Relaxed structures: SnGe2Si3N8

One point defect at a time was put into SnGe2Si3N8: N vacancy (site 1 of 8); Ge vacancy (site 2 of 2). The perfect cell has 28 atoms. Its lattice was held, and the atoms relaxed.

SnGe2Si3N8 (Pm), relaxed in PBEsol (VASP):
{"group": "Pm", "cell": {"a": 7.853, "b": 3.044, "c": 8.007, "beta": 119.25}, "sites": [["Ge", "1a", 0.2383, 0, 0.4245], ["Ge", "1b", 0.769, 0.5, 0.5956], ["N", "1a", 0.2682, 0, 0.9931], ["N", "1a", 0.3442, 0, 0.687], ["N", "1a", 0.7063, 0, 0.6873], ["N", "1a", 0.9659, 0, 0.2853], ["N", "1b", 0.0344, 0.5, 0.6752], ["N", "1b", 0.3246, 0.5, 0.3678], ["N", "1b", 0.6681, 0.5, 0.9745], ["N", "1b", 0.687, 0.5, 0.3357], ["Si", "1a", 0.1645, 0, 0.7514], ["Si", "1a", 0.5972, 0, 0.8346], ["Si", "1b", 0.8332, 0.5, 0.2279], ["Sn", "1b", 0.3989, 0.5, 0.1601]]}

A neutral N vacancy (site 1 of 8) in SnGe2Si3N8 (Pm), 28-atom cell, spin-polarized, relaxed in PBEsol (VASP):
27
Lattice="0 -6.0875 0 8.0068 0 0.0964 -3.9198 3.0437 6.8052" pbc="T T T"
N 5.551 0 0.341
N 5.602 -3.044 0.378
Si 5.523 -4.553 1.251
Si 5.523 -1.534 1.251
Ge 2.373 -4.56 1.621
Ge 2.373 -1.527 1.621
N 1.381 0 1.939
N 1.397 -3.044 2.046
N -1.039 -4.546 2.187
N -1.039 -1.542 2.187
N 4.1 -4.562 2.262
N 4.1 -1.525 2.262
Si -0.245 0 2.635
Si -0.228 -3.044 2.717
Sn 4.305 -1.476 4.261
Sn 4.305 1.476 4.261
N -0.113 -3.044 4.483
N -2.391 0 4.57
N 2.308 -1.464 4.702
N 2.308 1.464 4.702
N 5.086 -3.044 5.164
Ge 1.585 -3.044 5.282
Ge 1.33 0 5.306
Si -1.343 -3.044 5.711
Si -1.092 0 5.707
N -1.191 -1.522 6.592
N -1.191 1.522 6.592
